Relaxed structures: TmBi2O4Cl

One point defect at a time was put into TmBi2O4Cl: O vacancy; Cl vacancy; Bi vacancy. The perfect cell has 32 atoms. Its lattice was held, and the atoms relaxed.

TmBi2O4Cl (P4/mmm), spin-polarized, relaxed in r2SCAN:
{"group": "P4/mmm", "cell": {"a": 3.84, "c": 8.962}, "sites": [["Bi", "2h", 0.5, 0.5, 0.2767], ["Cl", "1b", 0, 0, 0.5], ["O", "4i", 0, 0.5, 0.1519], ["Tm", "1a", 0, 0, 0]]}

A neutral Cl vacancy in TmBi2O4Cl (P4/mmm), 32-atom cell, spin-polarized, relaxed in PBEsol:
{"group": "I4/mmm", "cell": {"a": 7.648, "c": 17.682}, "sites": [["Bi", "16m", 0.2477, 0.2477, 0.3901], ["Cl", "2b", 0, 0, 0.5], ["Cl", "4c", 0, 0.5, 0], ["O", "16n", 0, 0.249, 0.3275], ["O", "16n", 0, 0.2499, 0.1716], ["Tm", "4d", 0, 0.5, 0.25], ["Tm", "4e", 0, 0, 0.2482]]}

A neutral Cl vacancy in TmBi2O4Cl (P4/mmm), 32-atom cell, spin-polarized, relaxed in r2SCAN:
{"group": "I4/mmm", "cell": {"a": 7.679, "c": 17.925}, "sites": [["Bi", "16m", 0.2487, 0.2487, 0.3879], ["Cl", "2b", 0, 0, 0.5], ["Cl", "4c", 0, 0.5, 0], ["O", "16n", 0, 0.2492, 0.3275], ["O", "16n", 0, 0.2498, 0.1733], ["Tm", "4d", 0, 0.5, 0.25], ["Tm", "4e", 0, 0, 0.2492]]}

A neutral Bi vacancy in TmBi2O4Cl (P4/mmm), 32-atom cell, spin-polarized, relaxed in PBEsol:
{"group": "I4mm", "cell": {"a": 7.648, "c": 17.682}, "sites": [["Bi", "2a", 0, 0, 0.1064], ["Bi", "2a", 0, 0, 0.6106], ["Bi", "2a", 0, 0, 0.8946], ["Bi", "4b", 0, 0.5, 0.1096], ["Bi", "4b", 0, 0.5, 0.3867], ["Cl", "8c", 0.2476, 0.2476, 0.008], ["O", "8d", 0, 0.2407, 0.8284], ["O", "8d", 0, 0.2477, 0.1723], ["O", "8d", 0, 0.2515, 0.6761], ["O", "8d", 0, 0.2776, 0.3147], ["Tm", "8c", 0.2473, 0.2473, 0.2517]]}

A neutral Bi vacancy in TmBi2O4Cl (P4/mmm), 32-atom cell, spin-polarized, relaxed in r2SCAN:
{"group": "I4mm", "cell": {"a": 7.679, "c": 17.925}, "sites": [["Bi", "2a", 0, 0, 0.108], ["Bi", "2a", 0, 0, 0.6135], ["Bi", "2a", 0, 0, 0.8921], ["Bi", "4b", 0, 0.5, 0.1123], ["Bi", "4b", 0, 0.5, 0.3832], ["Cl", "8c", 0.2495, 0.2495, 0.0091], ["O", "8d", 0, 0.2394, 0.8273], ["O", "8d", 0, 0.2463, 0.1728], ["O", "8d", 0, 0.2524, 0.6777], ["O", "8d", 0, 0.2806, 0.3122], ["Tm", "8c", 0.2467, 0.2467, 0.2521]]}
